Relaxed structures: MgIrP2

In MgIrP2, every P atom was replaced by As or Sb. Each began in the structure of MgIrP2, and the atoms and the lattice relaxed within its symmetry.

MgIrAs2 (R3m), held on the lattice of MgIrP2, relaxed in PBE (GPAW):
{"group": "R3m", "cell": {"a": 3.869, "c": 19.439}, "sites": [["As", "3a", 0, 0, 0.1159], ["As", "3a", 0, 0, 0.6336], ["Ir", "3a", 0, 0, 0.9967], ["Mg", "3a", 0, 0, 0.5039]]}
